Relaxed structures: Hg2SeTe

One point defect at a time was put into Hg2SeTe: Se vacancy; Te vacancy. The perfect cell has 28 atoms. Its lattice was held, and the atoms relaxed.

A neutral Se vacancy in Hg2SeTe (R3m), 28-atom cell, relaxed in PBEsol (VASP):
{"group": "R3", "cell": {"a": 11.857, "c": 21.933}, "sites": [["Hg", "3a", 0, 0, 0.5086], ["Hg", "3a", 0, 0, 0.8872], ["Hg", "9b", 0.0387, 0.8015, 0.1663], ["Hg", "9b", 0.0523, 0.7943, 0.6744], ["Hg", "9b", 0.0975, 0.3722, 0.5027], ["Hg", "9b", 0.1484, 0.4171, 0.0051], ["Se", "9b", 0.0387, 0.805, 0.5493], ["Se", "9b", 0.1463, 0.4384, 0.882], ["Te", "3a", 0, 0, 0.3799], ["Te", "9b", 0.0418, 0.8441, 0.0411], ["Te", "9b", 0.1454, 0.428, 0.3791]]}

A neutral Te vacancy in Hg2SeTe (R3m), 28-atom cell, relaxed in PBEsol (VASP):
{"group": "R3", "cell": {"a": 11.857, "c": 21.933}, "sites": [["Hg", "3a", 0, 0, 0.1367], ["Hg", "3a", 0, 0, 0.678], ["Hg", "9b", 0.0498, 0.8168, 0.308], ["Hg", "9b", 0.0637, 0.8142, 0.8108], ["Hg", "9b", 0.139, 0.426, 0.6443], ["Hg", "9b", 0.1581, 0.028, 0.4729], ["Se", "3a", 0, 0, 0.0139], ["Se", "9b", 0.0474, 0.8056, 0.6862], ["Se", "9b", 0.1483, 0.4308, 0.0175], ["Te", "9b", 0.0734, 0.8164, 0.1798], ["Te", "9b", 0.1369, 0.4059, 0.5147]]}
